Relaxed structures: NaYPO4F

In NaYPO4F, one Y atom in 4 was replaced by Ca, Sc or Hf. All runs used one cell of 32 atoms, in which the atoms and the lattice relaxed.

NaYPO4F (C2/m), relaxed in r2SCAN:
{"group": "C2/m", "cell": {"a": 8.916, "b": 6.936, "c": 6.472, "beta": 106.0}, "sites": [["F", "4i", 0.0192, 0, 0.3096], ["Na", "4g", 0, 0.2051, 0], ["O", "4i", 0.0179, 0.5, 0.2256], ["O", "4i", 0.2411, 0, 0.992], ["O", "8j", 0.1938, 0.3243, 0.6545], ["P", "4i", 0.154, 0.5, 0.7767], ["Y", "4i", 0.2172, 0, 0.6175]]}

NaYPO4F (C2/m), relaxed in PBEsol:
{"group": "C2/m", "cell": {"a": 8.905, "b": 6.934, "c": 6.456, "beta": 106.05}, "sites": [["F", "4i", 0.0184, 0, 0.3106], ["Na", "4g", 0, 0.2066, 0], ["O", "4i", 0.0191, 0.5, 0.2275], ["O", "4i", 0.2414, 0, 0.9896], ["O", "8j", 0.1952, 0.3237, 0.6538], ["P", "4i", 0.1542, 0.5, 0.7766], ["Y", "4i", 0.2168, 0, 0.616]]}

NaYPO4F (C2/m), relaxed in r2SCAN+D3(BJ):
{"group": "C2/m", "cell": {"a": 8.883, "b": 6.913, "c": 6.449, "beta": 106.0}, "sites": [["F", "4i", 0.0197, 0, 0.3088], ["Na", "4g", 0, 0.2045, 0], ["O", "4i", 0.0184, 0.5, 0.2244], ["O", "4i", 0.2402, 0, 0.9917], ["O", "8j", 0.193, 0.3239, 0.6539], ["P", "4i", 0.1537, 0.5, 0.7769], ["Y", "4i", 0.2171, 0, 0.6175]]}

NaYPO4F (C2/m), relaxed in HSE06:
{"group": "C2/m", "cell": {"a": 8.933, "b": 6.94, "c": 6.479, "beta": 106.0}, "sites": [["F", "4i", 0.0182, 0, 0.311], ["Na", "4g", 0, 0.2061, 0], ["O", "4i", 0.0172, 0.5, 0.2279], ["O", "4i", 0.2428, 0, 0.9921], ["O", "8j", 0.1952, 0.3248, 0.6553], ["P", "4i", 0.1545, 0.5, 0.7764], ["Y", "4i", 0.2174, 0, 0.6173]]}

Ca substituting for Y in NaYPO4F (C2/m), 1 in 4, spin-polarized, relaxed in r2SCAN:
32
Lattice="0 -6.9706 0 -2.7065 3.4853 -6.2247 9.0101 0 0.0022" pbc="T T T"
O 3.947 -3.485 -6.172
O -0.387 0 -6.158
P 0.061 -3.485 -4.806
P 4.512 0 -4.79
O 6.047 0 -4.771
O 1.597 -3.485 -4.726
F 5.871 -3.485 -4.425
F 1.41 0 -4.282
O -0.527 -2.245 -4.124
O -0.527 2.245 -4.124
O 3.938 -1.22 -4.031
O 3.938 1.22 -4.031
Y 3.716 -3.485 -3.786
Y -0.841 0 -3.829
Ca 7.109 -3.485 -2.42
Y 2.627 0 -2.39
O 6.894 -5.758 -2.14
O 2.375 -4.707 -2.134
O 2.375 -2.264 -2.134
O 6.894 -1.213 -2.14
F 4.851 -3.485 -1.89
F 0.398 0 -1.877
O 4.743 0 -1.505
O 0.278 -3.485 -1.383
P 1.801 -3.485 -1.375
P 6.275 0 -1.439
Na 8.844 -5.483 -0.07
Na 8.844 -1.487 -0.07
O 2.392 0 -0.071
Na 4.555 -4.911 -0.008
O 6.713 -3.485 0.001
Na 4.555 -2.06 -0.008

Ca substituting for Y in NaYPO4F (C2/m), 1 in 4, spin-polarized, relaxed in PBEsol:
32
Lattice="0 -6.9695 0 -2.6999 3.4848 -6.2074 9.0011 0 -0.0035" pbc="T T T"
O 3.94 -3.485 -6.147
O -0.394 0 -6.128
P 0.062 -3.485 -4.8
P 4.51 0 -4.774
O 1.603 -3.485 -4.705
O 6.052 0 -4.743
F 5.851 -3.485 -4.407
F 1.404 0 -4.265
O -0.54 -2.239 -4.12
O -0.54 2.239 -4.12
O 3.923 -1.224 -4.015
O 3.923 1.224 -4.015
Y 3.709 -3.485 -3.772
Y -0.833 0 -3.81
Ca 7.102 -3.485 -2.43
Y 2.626 0 -2.389
O 6.906 -5.753 -2.144
O 2.386 -4.711 -2.131
O 2.386 -2.259 -2.131
O 6.906 -1.217 -2.144
F 4.854 -3.485 -1.895
F 0.408 0 -1.881
O 4.736 0 -1.52
O 0.268 -3.485 -1.396
P 1.797 -3.485 -1.373
P 6.275 0 -1.441
Na 8.85 -5.475 -0.068
Na 8.85 -1.495 -0.068
O 2.393 0 -0.092
Na 4.546 -4.924 -0.013
O 6.716 -3.485 -0.012
Na 4.546 -2.046 -0.013

Ca substituting for Y in NaYPO4F (C2/m), 1 in 4, spin-polarized, relaxed in r2SCAN+D3(BJ):
32
Lattice="0 -6.9465 0 -2.6904 3.4732 -6.199 8.9628 0 -0.0005" pbc="T T T"
O 3.967 -3.473 -6.152
O -0.368 0 -6.136
P 0.057 -3.473 -4.792
P 4.488 0 -4.779
O 6.022 0 -4.78
O 1.592 -3.473 -4.739
F 5.856 -3.473 -4.401
F 1.413 0 -4.27
O -0.516 -2.234 -4.098
O -0.516 2.234 -4.098
O 3.928 -1.219 -4.012
O 3.928 1.219 -4.012
Y 3.698 -3.473 -3.781
Y -0.834 0 -3.81
Ca 7.071 -3.473 -2.408
Y 2.613 0 -2.375
O 6.844 -5.735 -2.148
O 2.351 -4.694 -2.135
O 2.351 -2.253 -2.135
O 6.844 -1.212 -2.148
F 4.815 -3.473 -1.881
F 0.386 0 -1.87
O 4.711 0 -1.472
O 0.267 -3.473 -1.361
P 1.79 -3.473 -1.371
P 6.242 0 -1.432
Na 8.831 -5.485 -0.057
Na 8.831 -1.461 -0.057
O 2.325 0 -0.069
Na 4.529 -4.89 -0.007
O 6.654 -3.473 -0.004
Na 4.529 -2.056 -0.007

Ca substituting for Y in NaYPO4F (C2/m), 1 in 4, spin-polarized, relaxed in HSE06:
32
Lattice="0 -6.9784 0 -2.7156 3.4892 -6.2488 9.0604 0 -0.0066" pbc="T T T"
O 4.058 0 -6.253
O 3.994 -3.489 -6.185
O -0.365 0 -6.192
P 4.548 0 -4.817
O 6.075 0 -4.778
P 0.037 -3.489 -4.735
O 1.571 -3.489 -4.74
F 5.913 -3.489 -4.412
F 1.378 0 -4.267
O -0.564 -2.249 -4.136
O 3.953 -1.218 -4.069
O 3.953 1.218 -4.069
O -0.564 2.249 -4.136
Y 3.792 -3.489 -3.803
Y -0.886 0 -3.832
Y 2.682 0 -2.459
Ca 7.138 -3.489 -2.395
O 2.423 -4.707 -2.151
O 2.423 -2.271 -2.151
O 6.966 -5.774 -2.127
O 6.966 -1.204 -2.127
F 4.901 -3.489 -1.91
F 0.484 0 -1.824
O 4.795 0 -1.513
O 0.314 -3.489 -1.428
P 1.83 -3.489 -1.384
P 6.322 0 -1.42
Na 8.717 -5.434 -0.182
Na 8.717 -1.544 -0.182
Na 4.564 -4.9 -0.067
Na 4.564 -2.078 -0.067
O 2.595 0 -0.037

Sc substituting for Y in NaYPO4F (C2/m), 1 in 4, relaxed in r2SCAN:
32
Lattice="0 -6.8698 0 -2.6347 3.4349 -6.1652 8.8345 0 -0.0251" pbc="T T T"
O 4.106 -3.435 -6.121
O -0.434 0 -6.127
P 4.438 0 -4.858
O 1.54 -3.435 -4.76
O 5.96 0 -4.815
P 0.011 -3.435 -4.749
F 1.392 0 -4.295
F 5.892 -3.435 -4.173
O 3.855 -1.212 -4.098
O 3.855 1.212 -4.098
O -0.563 -4.636 -3.97
O -0.563 -2.233 -3.97
Y 3.629 -3.435 -3.806
Y -0.83 0 -3.8
Sc 7.02 -3.435 -2.381
Y 2.602 0 -2.378
O 6.753 -5.63 -2.143
O 2.313 -4.647 -2.147
O 2.313 -2.222 -2.147
O 6.753 -1.24 -2.143
F 4.878 -3.435 -1.929
F 0.388 0 -1.902
O 0.174 -3.435 -1.459
P 1.706 -3.435 -1.408
O 4.671 0 -1.393
P 6.2 0 -1.391
O 6.585 -3.435 -0.142
Na 0.001 -5.458 -0.014
Na 4.431 -4.852 -0.017
Na 4.431 -2.018 -0.017
Na 0.001 -1.412 -0.014
O 2.124 0 -0.024

Sc substituting for Y in NaYPO4F (C2/m), 1 in 4, relaxed in PBEsol:
32
Lattice="0 -6.87 0 -2.6305 3.435 -6.149 8.8258 0 -0.0274" pbc="T T T"
O 4.097 -3.435 -6.093
O -0.437 0 -6.097
P 4.432 0 -4.846
O 5.962 0 -4.792
P 0.01 -3.435 -4.736
O 1.547 -3.435 -4.735
F 1.382 0 -4.277
F 5.879 -3.435 -4.164
O 3.838 -1.216 -4.084
O 3.838 1.216 -4.084
O -0.577 -4.64 -3.955
O -0.577 -2.23 -3.955
Y 3.628 -3.435 -3.789
Y -0.829 0 -3.781
Sc 7.016 -3.435 -2.388
Y 2.599 0 -2.382
O 6.759 -5.626 -2.144
O 2.328 -4.652 -2.145
O 2.328 -2.218 -2.145
O 6.759 -1.244 -2.144
F 4.884 -3.435 -1.932
F 0.398 0 -1.904
O 0.17 -3.435 -1.466
P 1.709 -3.435 -1.405
O 4.658 0 -1.401
P 6.196 0 -1.39
O 6.584 -3.435 -0.157
Na -0.001 -5.448 -0.015
Na 4.425 -4.863 -0.018
Na 4.425 -2.007 -0.018
Na -0.001 -1.422 -0.015
O 2.13 0 -0.038

Sc substituting for Y in NaYPO4F (C2/m), 1 in 4, relaxed in r2SCAN+D3(BJ):
32
Lattice="0 -6.8462 0 -2.625 3.4231 -6.1421 8.8021 0 -0.0251" pbc="T T T"
O 4.099 -3.423 -6.097
O -0.425 0 -6.103
P 4.424 0 -4.841
O 5.945 0 -4.804
P 0.015 -3.423 -4.732
O 1.542 -3.423 -4.749
F 1.393 0 -4.284
F 5.875 -3.423 -4.163
O 3.846 -1.21 -4.08
O 3.846 1.21 -4.08
O -0.555 -4.623 -3.952
O -0.555 -2.223 -3.952
Y 3.617 -3.423 -3.792
Y -0.826 0 -3.785
Sc 6.994 -3.423 -2.37
Y 2.592 0 -2.37
O 6.722 -5.607 -2.139
O 2.298 -4.634 -2.143
O 2.298 -2.212 -2.143
O 6.722 -1.239 -2.139
F 4.853 -3.423 -1.917
F 0.381 0 -1.889
O 0.167 -3.423 -1.446
P 1.697 -3.423 -1.402
O 4.647 0 -1.382
P 6.175 0 -1.385
O 6.554 -3.423 -0.144
Na 0.002 -5.443 -0.01
Na 4.411 -4.831 -0.019
Na 4.411 -2.015 -0.019
Na 0.002 -1.403 -0.01
O 2.111 0 -0.026

Sc substituting for Y in NaYPO4F (C2/m), 1 in 4, relaxed in HSE06:
32
Lattice="0 -6.8744 0 -2.6393 3.4372 -6.1745 8.8492 0 -0.0249" pbc="T T T"
O 4.099 -3.437 -6.131
O -0.45 0 -6.138
P 4.441 0 -4.862
P 0.005 -3.437 -4.754
O 1.532 -3.437 -4.752
O 5.96 0 -4.806
F 1.383 0 -4.293
F 5.891 -3.437 -4.171
O 3.851 -1.21 -4.108
O 3.851 1.21 -4.108
O -0.576 -4.637 -3.983
O -0.576 -2.238 -3.983
Y 3.633 -3.437 -3.811
Y -0.835 0 -3.806
Sc 7.032 -3.437 -2.387
Y 2.608 0 -2.383
O 6.774 -5.639 -2.141
O 2.33 -4.647 -2.145
O 2.33 -2.227 -2.145
O 6.774 -1.236 -2.141
F 4.9 -3.437 -1.938
F 0.4 0 -1.916
O 0.187 -3.437 -1.476
P 1.715 -3.437 -1.412
O 4.687 0 -1.408
P 6.215 0 -1.394
O 6.611 -3.437 -0.139
Na 0 -5.454 -0.017
Na 4.438 -4.863 -0.014
Na 4.438 -2.011 -0.014
Na 0 -1.421 -0.017
O 2.14 0 -0.022

Hf substituting for Y in NaYPO4F (C2/m), 1 in 4, spin-polarized, relaxed in r2SCAN:
32
Lattice="0 -6.9113 0 -2.6649 3.4557 -6.1694 8.8873 0 -0.0044" pbc="T T T"
Na 1.778 -1.43 -6.165
Na 1.778 1.43 -6.165
O 4.06 -3.456 -6.119
O -0.386 0 -6.1
P 4.458 0 -4.842
O 5.981 0 -4.808
P 0.004 -3.456 -4.742
O 1.53 -3.456 -4.739
F 5.887 -3.456 -4.255
F 1.387 0 -4.264
O 3.868 -1.214 -4.095
O 3.868 1.214 -4.095
O -0.576 -4.652 -3.946
O -0.576 -2.259 -3.946
Y 3.652 -3.456 -3.811
Y -0.858 0 -3.795
Hf 7.08 -3.456 -2.357
Y 2.608 0 -2.367
O 6.751 -5.689 -2.147
O 2.381 -4.67 -2.12
O 2.381 -2.241 -2.12
O 6.751 -1.222 -2.147
F 4.922 -3.456 -1.924
F 0.378 0 -1.896
O 0.254 -3.456 -1.421
P 1.774 -3.456 -1.376
O 4.663 0 -1.38
P 6.194 0 -1.389
Na 8.841 -5.488 -0.06
O 6.634 -3.456 -0.128
Na 8.841 -1.423 -0.06
O 2.14 0 -0.006

Hf substituting for Y in NaYPO4F (C2/m), 1 in 4, spin-polarized, relaxed in PBEsol:
32
Lattice="0 -6.9052 0 -2.6586 3.4526 -6.1522 8.8802 0 -0.0104" pbc="T T T"
Na 1.777 -1.441 -6.151
Na 1.777 1.441 -6.151
O 4.057 -3.453 -6.091
O -0.4 0 -6.071
P 4.458 0 -4.834
O 5.988 0 -4.787
P 0.004 -3.453 -4.729
O 1.537 -3.453 -4.715
F 1.377 0 -4.252
F 5.881 -3.453 -4.229
O 3.852 -1.218 -4.087
O 3.852 1.218 -4.087
O -0.592 -4.65 -3.927
O -0.592 -2.255 -3.927
Y 3.65 -3.453 -3.796
Y -0.852 0 -3.778
Hf 7.079 -3.453 -2.36
Y 2.608 0 -2.374
O 6.765 -5.676 -2.15
O 2.392 -4.67 -2.123
O 2.392 -2.235 -2.123
O 6.765 -1.229 -2.15
F 4.932 -3.453 -1.927
F 0.391 0 -1.9
O 0.239 -3.453 -1.436
P 1.769 -3.453 -1.378
O 4.656 0 -1.393
P 6.195 0 -1.39
O 6.642 -3.453 -0.151
Na 8.844 -5.475 -0.062
Na 8.844 -1.43 -0.062
O 2.142 0 -0.02

Hf substituting for Y in NaYPO4F (C2/m), 1 in 4, spin-polarized, relaxed in r2SCAN+D3(BJ):
32
Lattice="0 -6.8868 0 -2.6537 3.4434 -6.1486 8.8523 0 -0.0054" pbc="T T T"
O 4.053 -3.443 -6.098
Na 1.771 -1.421 -6.147
O -0.378 0 -6.078
Na 1.771 1.421 -6.147
P 4.444 0 -4.828
O 5.965 0 -4.801
P 0.007 -3.443 -4.727
O 1.531 -3.443 -4.732
F 1.387 0 -4.256
F 5.871 -3.443 -4.246
O 3.859 -1.213 -4.077
O 3.859 1.213 -4.077
O -0.567 -4.638 -3.929
O -0.567 -2.249 -3.929
Y 3.638 -3.443 -3.799
Y -0.853 0 -3.782
Y 2.597 0 -2.361
Hf 7.051 -3.443 -2.349
O 6.718 -5.666 -2.145
O 2.365 -4.656 -2.118
O 2.365 -2.23 -2.118
O 6.718 -1.221 -2.145
F 4.895 -3.443 -1.914
F 0.371 0 -1.886
O 0.244 -3.443 -1.409
P 1.763 -3.443 -1.371
O 4.639 0 -1.368
P 6.168 0 -1.383
Na 8.81 -5.473 -0.056
O 6.599 -3.443 -0.129
Na 8.81 -1.414 -0.056
O 2.123 0 -0.007

Hf substituting for Y in NaYPO4F (C2/m), 1 in 4, spin-polarized, relaxed in HSE06:
32
Lattice="0 -6.9187 0 -2.6728 3.4594 -6.1767 8.9088 0 -0.0024" pbc="T T T"
Na 1.779 -1.439 -6.17
Na 1.779 1.439 -6.17
O 4.048 -3.459 -6.124
O -0.4 0 -6.108
P 4.464 0 -4.843
O 5.984 0 -4.796
P -0.001 -3.459 -4.746
O 1.522 -3.459 -4.731
F 5.886 -3.459 -4.255
F 1.378 0 -4.258
O 3.866 -1.212 -4.102
O 3.866 1.212 -4.102
O -0.588 -4.654 -3.958
O -0.588 -2.265 -3.958
Y 3.657 -3.459 -3.814
Y -0.864 0 -3.799
Hf 7.099 -3.459 -2.36
Y 2.616 0 -2.369
O 6.78 -5.701 -2.141
O 2.397 -4.672 -2.117
O 2.397 -2.247 -2.117
O 6.78 -1.218 -2.141
F 4.941 -3.459 -1.93
F 0.39 0 -1.906
O 0.268 -3.459 -1.433
P 1.785 -3.459 -1.379
O 4.684 0 -1.398
P 6.212 0 -1.39
Na 8.861 -5.487 -0.061
O 6.666 -3.459 -0.124
Na 8.861 -1.432 -0.061
O 2.161 0 -0.005
